Relaxed structures: Ge9Si

One point defect at a time was put into Ge9Si: Ge vacancy (site 5 of 9); H interstitial; Cu interstitial. The perfect cell has 40 atoms. Its lattice was held, and the atoms relaxed.

A neutral Ge vacancy (site 5 of 9) in Ge9Si (R3m), 40-atom cell, relaxed in PBEsol:
{"group": "R3m", "cell": {"a": 7.988, "c": 48.844}, "sites": [["Ge", "3a", 0, 0, 0.0969], ["Ge", "3a", 0, 0, 0.3141], ["Ge", "3a", 0, 0, 0.5007], ["Ge", "3a", 0, 0, 0.5524], ["Ge", "3a", 0, 0, 0.6993], ["Ge", "3a", 0, 0, 0.75], ["Ge", "3a", 0, 0, 0.8997], ["Ge", "3a", 0, 0, 0.9503], ["Ge", "9b", 0.0023, 0.5012, 0.1002], ["Ge", "9b", 0.0027, 0.5013, 0.3004], ["Ge", "9b", 0.0073, 0.5037, 0.9017], ["Ge", "9b", 0.0159, 0.5079, 0.9529], ["Ge", "9b", 0.1674, 0.3348, 0.8826], ["Ge", "9b", 0.1679, 0.3357, 0.8316], ["Ge", "9b", 0.1693, 0.3386, 0.6839], ["Ge", "9b", 0.1705, 0.3409, 0.0807], ["Ge", "9b", 0.1846, 0.3693, 0.0293], ["Si", "3a", 0, 0, 0.1474], ["Si", "9b", 0.0027, 0.5013, 0.1498]]}

A neutral H interstitial in Ge9Si (R3m), 40-atom cell, relaxed in PBEsol:
41
Lattice="-3.9942 -6.9182 0 3.9942 -6.9182 0 0 4.6121 16.2813" pbc="T T T"
Ge 0.074 -6.907 0.034
Ge -1.955 -3.483 0.045
Ge 2.024 -3.529 0.034
H -2.935 -7.53 0.391
Si 0.033 -4.631 0.832
Si 0.037 -11.479 0.855
Si 1.971 -8.129 0.855
Si -1.641 -8.277 0.959
Ge 0.036 -11.557 3.248
Ge 2.038 -8.089 3.248
Ge 0.037 -4.634 3.225
Ge -1.93 -8.11 3.314
Ge 0.07 -9.265 4.107
Ge -1.952 -5.782 4.059
Ge 2.027 -5.783 4.051
Ge 0.037 -2.337 4.059
Ge -1.963 -5.783 6.515
Ge 2.023 -5.78 6.501
Ge 0.033 -2.327 6.515
Ge 0.047 -9.252 6.553
Ge 0.035 -6.935 7.329
Ge 2.03 -3.481 7.329
Ge 0.025 -0.014 7.305
Ge -1.951 -3.486 7.351
Ge 0.016 -6.926 9.78
Ge -1.972 -3.474 9.8
Ge 2.012 -3.47 9.78
Ge 0 0 9.755
Ge 0.025 -4.627 10.605
Ge -1.981 -1.163 10.593
Ge 1.996 -1.152 10.551
Ge 0.017 2.297 10.593
Ge -1.986 -1.15 13.05
Ge 1.966 -1.135 12.996
Ge 0.003 2.295 13.05
Ge 0.017 -4.622 13.055
Ge -0.027 -9.208 13.774
Ge -1.984 -5.765 13.858
Ge 2.008 -5.771 13.873
Ge 0.006 -2.317 13.858
Ge 3.633 -2.097 16.187

A neutral Cu interstitial in Ge9Si (R3m), 40-atom cell, relaxed in PBEsol:
{"group": "R3m", "cell": {"a": 7.988, "c": 48.844}, "sites": [["Cu", "3a", 0, 0, 0.2992], ["Ge", "3a", 0, 0, 0.0466], ["Ge", "3a", 0, 0, 0.1957], ["Ge", "3a", 0, 0, 0.2463], ["Ge", "3a", 0, 0, 0.3957], ["Ge", "3a", 0, 0, 0.446], ["Ge", "3a", 0, 0, 0.597], ["Ge", "3a", 0, 0, 0.7964], ["Ge", "3a", 0, 0, 0.8466], ["Ge", "3a", 0, 0, 0.9964], ["Ge", "9b", 0.0001, 0.5, 0.1966], ["Ge", "9b", 0.0003, 0.5002, 0.0459], ["Ge", "9b", 0.0006, 0.5003, 0.4462], ["Ge", "9b", 0.0008, 0.5004, 0.396], ["Ge", "9b", 0.0017, 0.5009, 0.2468], ["Ge", "9b", 0.0027, 0.5013, 0.597], ["Ge", "9b", 0.1668, 0.3335, 0.1294], ["Ge", "9b", 0.1673, 0.3346, 0.1796], ["Ge", "9b", 0.1681, 0.3361, 0.3288], ["Si", "3a", 0, 0, 0.6459], ["Si", "9b", 0.0039, 0.5019, 0.6465]]}
